Relaxed structures: Mg2CdZn3O6

A uniaxial stress strained Mg2CdZn3O6 along [001]. Positive strain is tensile. Indices refer to the conventional cell of the ordered crystal (Cm). The atoms and the rest of the lattice relaxed, so that the only stress is the imposed one.

Mg2CdZn3O6 (Cm), relaxed in vdW-DF-cx (SIESTA):
{"group": "Cm", "cell": {"a": 12.082, "b": 3.347, "c": 7.834, "beta": 104.03}, "sites": [["Cd", "2a", 0.4425, 0, 0.8898], ["Mg", "2a", 0.0635, 0, 0.6053], ["Mg", "2a", 0.2793, 0.5, 0.5486], ["O", "2a", 0.1031, 0.5, 0.089], ["O", "2a", 0.1554, 0.5, 0.682], ["O", "2a", 0.2597, 0, 0.4091], ["O", "2a", 0.305, 0, 0.0271], ["O", "2a", 0.4309, 0.5, 0.7102], ["O", "2a", 0.482, 0.5, 0.3465], ["Zn", "2a", 0.1131, 0, 0.227], ["Zn", "2a", 0.2179, 0.5, 0.9444], ["Zn", "2a", 0.387, 0, 0.2817]]}

Mg2CdZn3O6 (Cm), -0.75% uniaxial strain along [001], relaxed in r2SCAN (our DFT code):
{"group": "Cm", "cell": {"a": 12.041, "b": 3.311, "c": 7.731, "beta": 104.21}, "sites": [["Cd", "2a", 0.4433, 0, 0.8903], ["Mg", "2a", 0.0619, 0, 0.6045], ["Mg", "2a", 0.2781, 0.5, 0.5498], ["O", "2a", 0.1044, 0.5, 0.0895], ["O", "2a", 0.1539, 0.5, 0.6807], ["O", "2a", 0.2607, 0, 0.4103], ["O", "2a", 0.3054, 0, 0.0266], ["O", "2a", 0.4301, 0.5, 0.7079], ["O", "2a", 0.4825, 0.5, 0.3452], ["Zn", "2a", 0.1139, 0, 0.2285], ["Zn", "2a", 0.2183, 0.5, 0.9444], ["Zn", "2a", 0.3869, 0, 0.2828]]}

Mg2CdZn3O6 (Cm), -0.75% uniaxial strain along [001], relaxed in PBEsol (our DFT code):
{"group": "Cm", "cell": {"a": 12.054, "b": 3.311, "c": 7.715, "beta": 104.29}, "sites": [["Cd", "2a", 0.4432, 0, 0.891], ["Mg", "2a", 0.0621, 0, 0.6053], ["Mg", "2a", 0.2783, 0.5, 0.5499], ["O", "2a", 0.1045, 0.5, 0.0892], ["O", "2a", 0.1542, 0.5, 0.6809], ["O", "2a", 0.2607, 0, 0.4092], ["O", "2a", 0.3054, 0, 0.026], ["O", "2a", 0.4303, 0.5, 0.7094], ["O", "2a", 0.4821, 0.5, 0.3446], ["Zn", "2a", 0.1134, 0, 0.2284], ["Zn", "2a", 0.2184, 0.5, 0.9443], ["Zn", "2a", 0.3868, 0, 0.2825]]}

Mg2CdZn3O6 (Cm), -0.75% uniaxial strain along [001], relaxed in vdW-DF-cx (SIESTA):
{"group": "Cm", "cell": {"a": 12.104, "b": 3.357, "c": 7.777, "beta": 103.89}, "sites": [["Cd", "2a", 0.4427, 0, 0.8903], ["Mg", "2a", 0.0634, 0, 0.6052], ["Mg", "2a", 0.2792, 0.5, 0.5488], ["O", "2a", 0.1033, 0.5, 0.0893], ["O", "2a", 0.1545, 0.5, 0.6812], ["O", "2a", 0.26, 0, 0.4097], ["O", "2a", 0.3045, 0, 0.0267], ["O", "2a", 0.4306, 0.5, 0.7104], ["O", "2a", 0.4817, 0.5, 0.3453], ["Zn", "2a", 0.1137, 0, 0.227], ["Zn", "2a", 0.2183, 0.5, 0.9444], ["Zn", "2a", 0.3875, 0, 0.2822]]}

Mg2CdZn3O6 (Cm), -1.5% uniaxial strain along [001], relaxed in r2SCAN (our DFT code):
{"group": "Cm", "cell": {"a": 12.07, "b": 3.32, "c": 7.672, "beta": 104.08}, "sites": [["Cd", "2a", 0.4439, 0, 0.891], ["Mg", "2a", 0.0617, 0, 0.6045], ["Mg", "2a", 0.2779, 0.5, 0.5501], ["O", "2a", 0.1048, 0.5, 0.09], ["O", "2a", 0.153, 0.5, 0.6799], ["O", "2a", 0.2608, 0, 0.4108], ["O", "2a", 0.305, 0, 0.0258], ["O", "2a", 0.4297, 0.5, 0.708], ["O", "2a", 0.4821, 0.5, 0.344], ["Zn", "2a", 0.1143, 0, 0.2288], ["Zn", "2a", 0.2188, 0.5, 0.9446], ["Zn", "2a", 0.3872, 0, 0.2832]]}

Mg2CdZn3O6 (Cm), -1.5% uniaxial strain along [001], relaxed in PBEsol (our DFT code):
{"group": "Cm", "cell": {"a": 12.084, "b": 3.32, "c": 7.656, "beta": 104.16}, "sites": [["Cd", "2a", 0.4438, 0, 0.8917], ["Mg", "2a", 0.0619, 0, 0.6053], ["Mg", "2a", 0.2782, 0.5, 0.5502], ["O", "2a", 0.1048, 0.5, 0.0897], ["O", "2a", 0.1534, 0.5, 0.68], ["O", "2a", 0.2608, 0, 0.4096], ["O", "2a", 0.305, 0, 0.0252], ["O", "2a", 0.43, 0.5, 0.7095], ["O", "2a", 0.4817, 0.5, 0.3434], ["Zn", "2a", 0.1138, 0, 0.2286], ["Zn", "2a", 0.2189, 0.5, 0.9444], ["Zn", "2a", 0.3871, 0, 0.2829]]}

Mg2CdZn3O6 (Cm), -1.5% uniaxial strain along [001], relaxed in vdW-DF-cx (SIESTA):
{"group": "Cm", "cell": {"a": 12.134, "b": 3.366, "c": 7.718, "beta": 103.77}, "sites": [["Cd", "2a", 0.4433, 0, 0.8913], ["Mg", "2a", 0.063, 0, 0.6051], ["Mg", "2a", 0.2791, 0.5, 0.5493], ["O", "2a", 0.1038, 0.5, 0.0899], ["O", "2a", 0.1535, 0.5, 0.6801], ["O", "2a", 0.2603, 0, 0.4104], ["O", "2a", 0.3039, 0, 0.0258], ["O", "2a", 0.4304, 0.5, 0.7108], ["O", "2a", 0.4813, 0.5, 0.3439], ["Zn", "2a", 0.1143, 0, 0.2275], ["Zn", "2a", 0.2187, 0.5, 0.9442], ["Zn", "2a", 0.3877, 0, 0.2824]]}

Mg2CdZn3O6 (Cm), -2.25% uniaxial strain along [001], relaxed in r2SCAN (our DFT code):
{"group": "Cm", "cell": {"a": 12.101, "b": 3.328, "c": 7.614, "beta": 103.97}, "sites": [["Cd", "2a", 0.4445, 0, 0.8917], ["Mg", "2a", 0.0615, 0, 0.6045], ["Mg", "2a", 0.2778, 0.5, 0.5504], ["O", "2a", 0.1052, 0.5, 0.0905], ["O", "2a", 0.1521, 0.5, 0.679], ["O", "2a", 0.261, 0, 0.4112], ["O", "2a", 0.3047, 0, 0.025], ["O", "2a", 0.4295, 0.5, 0.7082], ["O", "2a", 0.4817, 0.5, 0.3427], ["Zn", "2a", 0.1147, 0, 0.229], ["Zn", "2a", 0.2193, 0.5, 0.9448], ["Zn", "2a", 0.3875, 0, 0.2836]]}

Mg2CdZn3O6 (Cm), -2.25% uniaxial strain along [001], relaxed in PBEsol (our DFT code):
{"group": "Cm", "cell": {"a": 12.115, "b": 3.328, "c": 7.598, "beta": 104.06}, "sites": [["Cd", "2a", 0.4443, 0, 0.8924], ["Mg", "2a", 0.0617, 0, 0.6054], ["Mg", "2a", 0.278, 0.5, 0.5505], ["O", "2a", 0.1052, 0.5, 0.0902], ["O", "2a", 0.1525, 0.5, 0.6791], ["O", "2a", 0.261, 0, 0.4101], ["O", "2a", 0.3046, 0, 0.0244], ["O", "2a", 0.4298, 0.5, 0.7096], ["O", "2a", 0.4813, 0.5, 0.3422], ["Zn", "2a", 0.1142, 0, 0.2289], ["Zn", "2a", 0.2193, 0.5, 0.9446], ["Zn", "2a", 0.3874, 0, 0.2833]]}

Mg2CdZn3O6 (Cm), -2.25% uniaxial strain along [001], relaxed in vdW-DF-cx (SIESTA):
{"group": "Cm", "cell": {"a": 12.171, "b": 3.373, "c": 7.659, "beta": 103.69}, "sites": [["Cd", "2a", 0.4439, 0, 0.8921], ["Mg", "2a", 0.0627, 0, 0.6053], ["Mg", "2a", 0.2786, 0.5, 0.5496], ["O", "2a", 0.1044, 0.5, 0.0901], ["O", "2a", 0.1525, 0.5, 0.6792], ["O", "2a", 0.2604, 0, 0.4109], ["O", "2a", 0.3037, 0, 0.0251], ["O", "2a", 0.4299, 0.5, 0.7108], ["O", "2a", 0.481, 0.5, 0.3426], ["Zn", "2a", 0.1148, 0, 0.2275], ["Zn", "2a", 0.2195, 0.5, 0.9443], ["Zn", "2a", 0.3879, 0, 0.2831]]}

Mg2CdZn3O6 (Cm), -2.25% uniaxial strain along [001], other dimensions held, relaxed in r2SCAN (our DFT code):
{"group": "Cm", "cell": {"a": 11.997, "b": 3.303, "c": 7.614, "beta": 104.05}, "sites": [["Cd", "2a", 0.4438, 0, 0.8912], ["Mg", "2a", 0.0621, 0, 0.6041], ["Mg", "2a", 0.2781, 0.5, 0.5502], ["O", "2a", 0.1049, 0.5, 0.0903], ["O", "2a", 0.153, 0.5, 0.6794], ["O", "2a", 0.2607, 0, 0.4114], ["O", "2a", 0.3046, 0, 0.026], ["O", "2a", 0.43, 0.5, 0.7077], ["O", "2a", 0.4818, 0.5, 0.3437], ["Zn", "2a", 0.1143, 0, 0.2288], ["Zn", "2a", 0.2188, 0.5, 0.9442], ["Zn", "2a", 0.3873, 0, 0.2837]]}

Mg2CdZn3O6 (Cm), -2.25% uniaxial strain along [001], other dimensions held, relaxed in PBEsol (our DFT code):
{"group": "Cm", "cell": {"a": 12.008, "b": 3.303, "c": 7.598, "beta": 104.12}, "sites": [["Cd", "2a", 0.4436, 0, 0.8919], ["Mg", "2a", 0.0624, 0, 0.6049], ["Mg", "2a", 0.2784, 0.5, 0.5502], ["O", "2a", 0.1048, 0.5, 0.0901], ["O", "2a", 0.1533, 0.5, 0.6795], ["O", "2a", 0.2607, 0, 0.4102], ["O", "2a", 0.3046, 0, 0.0254], ["O", "2a", 0.4304, 0.5, 0.7092], ["O", "2a", 0.4814, 0.5, 0.3431], ["Zn", "2a", 0.1138, 0, 0.2287], ["Zn", "2a", 0.2188, 0.5, 0.944], ["Zn", "2a", 0.3872, 0, 0.2835]]}

Mg2CdZn3O6 (Cm), -2.25% uniaxial strain along [001], other dimensions held, relaxed in vdW-DF-cx (SIESTA):
{"group": "Cm", "cell": {"a": 12.068, "b": 3.346, "c": 7.659, "beta": 103.74}, "sites": [["Cd", "2a", 0.4437, 0, 0.8916], ["Mg", "2a", 0.0635, 0, 0.6048], ["Mg", "2a", 0.2792, 0.5, 0.5495], ["O", "2a", 0.1041, 0.5, 0.0902], ["O", "2a", 0.1534, 0.5, 0.6796], ["O", "2a", 0.2599, 0, 0.4107], ["O", "2a", 0.3039, 0, 0.0258], ["O", "2a", 0.4306, 0.5, 0.7102], ["O", "2a", 0.4808, 0.5, 0.3438], ["Zn", "2a", 0.1137, 0, 0.2276], ["Zn", "2a", 0.219, 0.5, 0.9438], ["Zn", "2a", 0.3875, 0, 0.2829]]}
